Relaxed structures: Ti2PdZn

In Ti2PdZn, one Ti atom in 16 (next to 4 Pd and 4 Ti) was replaced by Sc or Mn. All runs used one cell of 32 atoms, in which the atoms and the lattice relaxed.

Ti2PdZn (F-43m), spin-polarized, relaxed in HSE12s:
{"group": "F-43m", "cell": {"a": 6.3}, "sites": [["Pd", "4b", 0, 0, 0.5], ["Ti", "4a", 0, 0, 0], ["Ti", "4d", 0.25, 0.25, 0.75], ["Zn", "4c", 0.25, 0.25, 0.25]]}

Sc substituting for Ti (next to 4 Pd and 4 Ti) in Ti2PdZn (F-43m), 1 in 16, spin-polarized, relaxed in r2SCAN:
{"group": "F-43m", "cell": {"a": 12.559}, "sites": [["Pd", "16e", 0.125, 0.125, 0.375], ["Pd", "16e", 0.1253, 0.1253, 0.8747], ["Sc", "4d", 0.25, 0.25, 0.75], ["Ti", "4c", 0.25, 0.25, 0.25], ["Ti", "16e", 0.1212, 0.1212, 0.6212], ["Ti", "16e", 0.1256, 0.1256, 0.1256], ["Ti", "24f", 0, 0, 0.2485], ["Zn", "4a", 0, 0, 0], ["Zn", "4b", 0, 0, 0.5], ["Zn", "24g", 0.0002, 0.25, 0.75]]}

Sc substituting for Ti (next to 4 Pd and 4 Ti) in Ti2PdZn (F-43m), 1 in 16, spin-polarized, relaxed in PBEsol:
{"group": "F-43m", "cell": {"a": 12.423}, "sites": [["Pd", "16e", 0.1242, 0.1242, 0.8758], ["Pd", "16e", 0.1251, 0.1251, 0.3749], ["Sc", "4d", 0.25, 0.25, 0.75], ["Ti", "4c", 0.25, 0.25, 0.25], ["Ti", "16e", 0.121, 0.121, 0.621], ["Ti", "16e", 0.1258, 0.1258, 0.1258], ["Ti", "24f", 0, 0, 0.2475], ["Zn", "4a", 0, 0, 0], ["Zn", "4b", 0, 0, 0.5], ["Zn", "24g", 0.0006, 0.25, 0.75]]}

Sc substituting for Ti (next to 4 Pd and 4 Ti) in Ti2PdZn (F-43m), 1 in 16, spin-polarized, relaxed in HSE06:
{"group": "F-43m", "cell": {"a": 12.593}, "sites": [["Pd", "16e", 0.1247, 0.1247, 0.3753], ["Pd", "16e", 0.1256, 0.1256, 0.8744], ["Sc", "4d", 0.25, 0.25, 0.75], ["Ti", "4c", 0.25, 0.25, 0.25], ["Ti", "16e", 0.1218, 0.1218, 0.6218], ["Ti", "16e", 0.1256, 0.1256, 0.1256], ["Ti", "24f", 0, 0, 0.2489], ["Zn", "4a", 0, 0, 0], ["Zn", "4b", 0, 0, 0.5], ["Zn", "24g", 0.0003, 0.25, 0.25]]}

Sc substituting for Ti (next to 4 Pd and 4 Ti) in Ti2PdZn (F-43m), 1 in 16, spin-polarized, relaxed in HSE12s:
{"group": "F-43m", "cell": {"a": 12.621}, "sites": [["Pd", "16e", 0.1246, 0.1246, 0.3754], ["Pd", "16e", 0.1257, 0.1257, 0.8743], ["Sc", "4d", 0.25, 0.25, 0.75], ["Ti", "4c", 0.25, 0.25, 0.25], ["Ti", "16e", 0.1221, 0.1221, 0.6221], ["Ti", "16e", 0.1254, 0.1254, 0.1254], ["Ti", "24f", 0, 0, 0.2488], ["Zn", "4a", 0, 0, 0], ["Zn", "4b", 0, 0, 0.5], ["Zn", "24g", 0.0006, 0.25, 0.25]]}

Mn substituting for Ti (next to 4 Pd and 4 Ti) in Ti2PdZn (F-43m), 1 in 16, spin-polarized, relaxed in r2SCAN:
{"group": "F-43m", "cell": {"a": 12.509}, "sites": [["Mn", "4d", 0.25, 0.25, 0.75], ["Pd", "16e", 0.1249, 0.1249, 0.3751], ["Pd", "16e", 0.1253, 0.1253, 0.8747], ["Ti", "4c", 0.25, 0.25, 0.25], ["Ti", "16e", 0.1244, 0.1244, 0.1244], ["Ti", "16e", 0.1274, 0.1274, 0.6274], ["Ti", "24f", 0, 0, 0.2523], ["Zn", "4a", 0, 0, 0], ["Zn", "4b", 0, 0, 0.5], ["Zn", "24g", 0.0011, 0.25, 0.25]]}

Mn substituting for Ti (next to 4 Pd and 4 Ti) in Ti2PdZn (F-43m), 1 in 16, spin-polarized, relaxed in PBEsol:
{"group": "F-43m", "cell": {"a": 12.369}, "sites": [["Mn", "4d", 0.25, 0.25, 0.75], ["Pd", "16e", 0.1248, 0.1248, 0.3752], ["Pd", "16e", 0.1249, 0.1249, 0.8751], ["Ti", "4c", 0.25, 0.25, 0.25], ["Ti", "16e", 0.1241, 0.1241, 0.1241], ["Ti", "16e", 0.129, 0.129, 0.629], ["Ti", "24f", 0, 0, 0.2532], ["Zn", "4a", 0, 0, 0], ["Zn", "4b", 0, 0, 0.5], ["Zn", "24g", 0.0016, 0.25, 0.25]]}

Mn substituting for Ti (next to 4 Pd and 4 Ti) in Ti2PdZn (F-43m), 1 in 16, spin-polarized, relaxed in HSE06:
{"group": "F-43m", "cell": {"a": 12.554}, "sites": [["Mn", "4d", 0.25, 0.25, 0.75], ["Pd", "16e", 0.1249, 0.1249, 0.3751], ["Pd", "16e", 0.1254, 0.1254, 0.8746], ["Ti", "4c", 0.25, 0.25, 0.25], ["Ti", "16e", 0.1249, 0.1249, 0.1249], ["Ti", "16e", 0.1259, 0.1259, 0.6259], ["Ti", "24f", 0, 0, 0.2517], ["Zn", "4a", 0, 0, 0], ["Zn", "4b", 0, 0, 0.5], ["Zn", "24g", 0.0009, 0.25, 0.25]]}

Mn substituting for Ti (next to 4 Pd and 4 Ti) in Ti2PdZn (F-43m), 1 in 16, spin-polarized, relaxed in HSE12s:
{"group": "F-43m", "cell": {"a": 12.591}, "sites": [["Mn", "4d", 0.25, 0.25, 0.75], ["Pd", "16e", 0.1246, 0.1246, 0.3754], ["Pd", "16e", 0.1252, 0.1252, 0.8748], ["Ti", "4c", 0.25, 0.25, 0.25], ["Ti", "16e", 0.1249, 0.1249, 0.1249], ["Ti", "16e", 0.1257, 0.1257, 0.6257], ["Ti", "24f", 0, 0, 0.2517], ["Zn", "4a", 0, 0, 0], ["Zn", "4b", 0, 0, 0.5], ["Zn", "24g", 0.0014, 0.25, 0.25]]}
